Relaxed structures: CoPt3O6

One point defect at a time was put into CoPt3O6: O vacancy (4-fold site); Pt vacancy (4-fold site). The perfect cell has 30 atoms. Its lattice was held, and the atoms relaxed.

CoPt3O6 (Cmmm), spin-polarized, not the ground state, relaxed in PBEsol (VASP):
{"group": "Cmmm", "cell": {"a": 6.992, "b": 9.87, "c": 3.189}, "sites": [["Co", "2c", 0, 0.5, 0.5], ["O", "4i", 0, 0.3556, 0], ["O", "8q", 0.2168, 0.1263, 0.5], ["Pt", "2d", 0, 0, 0.5], ["Pt", "4e", 0.25, 0.25, 0]]}

A neutral O vacancy (4-fold site) in CoPt3O6 (Cmmm), 30-atom cell, spin-polarized, not the ground state, relaxed in PBEsol (VASP):
{"group": "C2", "cell": {"a": 9.464, "b": 9.87, "c": 7.685, "beta": 113.1}, "sites": [["Co", "2a", 0, 0.6715, 0], ["Co", "4c", 0.176, 0.1752, 0.6781], ["O", "2b", 0, 0.3059, 0.5], ["O", "4c", 0.0727, 0.2906, 0.8552], ["O", "4c", 0.0776, 0.0426, 0.8448], ["O", "4c", 0.0969, 0.7911, 0.8025], ["O", "4c", 0.0985, 0.5374, 0.8096], ["O", "4c", 0.1604, 0.5226, 0.1622], ["O", "4c", 0.1627, 0.8092, 0.1569], ["O", "4c", 0.2369, 0.7949, 0.5228], ["O", "4c", 0.2486, 0.5437, 0.5105], ["Pt", "2a", 0, 0.1626, 0], ["Pt", "4c", 0.0727, 0.9186, 0.3518], ["Pt", "4c", 0.0838, 0.4162, 0.3321], ["Pt", "4c", 0.1737, 0.6623, 0.6655], ["Pt", "4c", 0.2494, 0.4145, 0.0042]]}

A neutral Pt vacancy (4-fold site) in CoPt3O6 (Cmmm), 30-atom cell, spin-polarized, not the ground state, relaxed in PBEsol (VASP):
{"group": "C2/m", "cell": {"a": 9.464, "b": 9.87, "c": 7.685, "beta": 113.1}, "sites": [["Co", "2b", 0, 0.5, 0], ["Co", "4i", 0.1532, 0, 0.6974], ["O", "4h", 0, 0.143, 0.5], ["O", "8j", 0.0728, 0.1269, 0.8551], ["O", "8j", 0.0958, 0.3737, 0.8104], ["O", "8j", 0.1645, 0.355, 0.1643], ["O", "8j", 0.2392, 0.3725, 0.5243], ["Pt", "4e", 0.25, 0.25, 0], ["Pt", "4i", 0.1665, 0.5, 0.6647], ["Pt", "8j", 0.0821, 0.2488, 0.3327]]}
